Relaxed structures: BaIr

Hydrostatic pressure was applied to BaIr. The atoms and the lattice relaxed at each pressure.

BaIr (R-3m), spin-polarized, relaxed in PBEsol (GPAW):
{"group": "R-3m", "cell": {"a": 4.362, "c": 25.822}, "sites": [["Ba", "6c", 0, 0, 0.0806], ["Ir", "6c", 0, 0, 0.3333]]}

BaIr (R-3m), spin-polarized, relaxed in AM05 (VASP) (doubtful):
{"group": "R-3m", "cell": {"a": 4.365, "c": 26.724}, "sites": [["Ba", "6c", 0, 0, 0.0767], ["Ir", "6c", 0, 0, 0.3333]]}

BaIr (R-3m), spin-polarized, relaxed in r2SCAN+D3(BJ) (our DFT code):
{"group": "R-3m", "cell": {"a": 4.374, "c": 25.653}, "sites": [["Ba", "6c", 0, 0, 0.0829], ["Ir", "6c", 0, 0, 0.3332]]}

BaIr (R-3m), spin-polarized, relaxed in HSE06 (our DFT code):
{"group": "R-3m", "cell": {"a": 4.385, "c": 26.252}, "sites": [["Ba", "6c", 0, 0, 0.0804], ["Ir", "6c", 0, 0, 0.3333]]}

BaIr (R-3m), spin-polarized, relaxed in vdW-DF (SIESTA) (doubtful):
{"group": "R-3m", "cell": {"a": 4.455, "c": 25.451}, "sites": [["Ba", "6c", 0, 0, 0.0839], ["Ir", "6c", 0, 0, 0.3337]]}

BaIr (R-3m), at 2 GPa, spin-polarized, relaxed in r2SCAN (our DFT code) (doubtful):
{"group": "R-3m", "cell": {"a": 4.349, "c": 24.471}, "sites": [["Ba", "6c", 0, 0, 0.0869], ["Ir", "6c", 0, 0, 0.3331]]}

BaIr (R-3m), at 2 GPa, spin-polarized, relaxed in PBEsol (GPAW):
{"group": "R-3m", "cell": {"a": 4.33, "c": 23.565}, "sites": [["Ba", "6c", 0, 0, 0.0876], ["Ir", "6c", 0, 0, 0.3331]]}

BaIr (R-3m), at 2 GPa, spin-polarized, relaxed in r2SCAN+D3(BJ) (our DFT code):
{"group": "R-3m", "cell": {"a": 4.335, "c": 23.871}, "sites": [["Ba", "6c", 0, 0, 0.0889], ["Ir", "6c", 0, 0, 0.333]]}

BaIr (R-3m), at 2 GPa, spin-polarized, relaxed in HSE06 (our DFT code):
{"group": "R-3m", "cell": {"a": 4.344, "c": 24.538}, "sites": [["Ba", "6c", 0, 0, 0.086], ["Ir", "6c", 0, 0, 0.3331]]}

BaIr (R-3m), at 4 GPa, spin-polarized, relaxed in r2SCAN (our DFT code) (doubtful):
{"group": "R-3m", "cell": {"a": 4.428, "c": 19.343}, "sites": [["Ba", "6c", 0, 0, 0.099], ["Ir", "6c", 0, 0, 0.3326]]}

BaIr (R-3m), at 4 GPa, spin-polarized, relaxed in PBEsol (GPAW):
{"group": "R-3m", "cell": {"a": 4.374, "c": 19.385}, "sites": [["Ba", "6c", 0, 0, 0.0999], ["Ir", "6c", 0, 0, 0.3327]]}

BaIr (R-3m), at 4 GPa, spin-polarized, relaxed in r2SCAN+D3(BJ) (our DFT code):
{"group": "R-3m", "cell": {"a": 4.43, "c": 18.734}, "sites": [["Ba", "6c", 0, 0, 0.101], ["Ir", "6c", 0, 0, 0.3325]]}

BaIr (R-3m), at 4 GPa, spin-polarized, relaxed in HSE06 (our DFT code):
{"group": "R-3m", "cell": {"a": 4.423, "c": 19.57}, "sites": [["Ba", "6c", 0, 0, 0.0964], ["Ir", "6c", 0, 0, 0.3326]]}

BaIr (R-3m), at 6 GPa, spin-polarized, relaxed in r2SCAN (our DFT code):
{"group": "R-3m", "cell": {"a": 4.43, "c": 18.466}, "sites": [["Ba", "6c", 0, 0, 0.1018], ["Ir", "6c", 0, 0, 0.3325]]}

BaIr (R-3m), at 6 GPa, spin-polarized, relaxed in PBEsol (GPAW):
{"group": "R-3m", "cell": {"a": 4.371, "c": 18.603}, "sites": [["Ba", "6c", 0, 0, 0.1026], ["Ir", "6c", 0, 0, 0.3325]]}

BaIr (R-3m), at 6 GPa, spin-polarized, relaxed in r2SCAN+D3(BJ) (our DFT code):
{"group": "R-3m", "cell": {"a": 4.43, "c": 18.044}, "sites": [["Ba", "6c", 0, 0, 0.1031], ["Ir", "6c", 0, 0, 0.3324]]}

BaIr (R-3m), at 6 GPa, spin-polarized, relaxed in HSE06 (our DFT code):
{"group": "R-3m", "cell": {"a": 4.423, "c": 18.596}, "sites": [["Ba", "6c", 0, 0, 0.1], ["Ir", "6c", 0, 0, 0.3325]]}

BaIr (R-3m), at 8 GPa, spin-polarized, relaxed in r2SCAN (our DFT code):
{"group": "R-3m", "cell": {"a": 4.431, "c": 17.867}, "sites": [["Ba", "6c", 0, 0, 0.1037], ["Ir", "6c", 0, 0, 0.3324]]}

BaIr (R-3m), at 8 GPa, spin-polarized, relaxed in PBEsol (GPAW):
{"group": "R-3m", "cell": {"a": 4.371, "c": 18.021}, "sites": [["Ba", "6c", 0, 0, 0.1043], ["Ir", "6c", 0, 0, 0.3325]]}

BaIr (R-3m), at 8 GPa, spin-polarized, relaxed in AM05 (VASP):
{"group": "R-3m", "cell": {"a": 4.383, "c": 17.717}, "sites": [["Ba", "6c", 0, 0, 0.1039], ["Ir", "6c", 0, 0, 0.3324]]}

BaIr (R-3m), at 8 GPa, spin-polarized, relaxed in r2SCAN+D3(BJ) (our DFT code):
{"group": "R-3m", "cell": {"a": 4.433, "c": 17.492}, "sites": [["Ba", "6c", 0, 0, 0.1047], ["Ir", "6c", 0, 0, 0.3324]]}

BaIr (R-3m), at 8 GPa, spin-polarized, relaxed in HSE06 (our DFT code):
{"group": "R-3m", "cell": {"a": 4.423, "c": 17.911}, "sites": [["Ba", "6c", 0, 0, 0.1024], ["Ir", "6c", 0, 0, 0.3324]]}

BaIr (R-3m), at 8 GPa, spin-polarized, relaxed in vdW-DF (SIESTA):
{"group": "R-3m", "cell": {"a": 4.522, "c": 17.954}, "sites": [["Ba", "6c", 0, 0, 0.1039], ["Ir", "6c", 0, 0, 0.3326]]}
